Relaxed structures: Ag

In pure Ag, one Ag atom in 27 was replaced by Ni, Zn or Pd. All runs used one cell of 27 atoms, in which the atoms and the lattice relaxed.

Ni substituting for Ag in Ag (Fm-3m), 1 in 27, relaxed in PBE:
{"group": "Fm-3m", "cell": {"a": 12.374}, "sites": [["Ag", "24e", 0, 0, 0.3333], ["Ag", "32f", 0.1667, 0.1667, 0.3333], ["Ag", "48h", 0, 0.1641, 0.1641], ["Ni", "4a", 0, 0, 0]]}
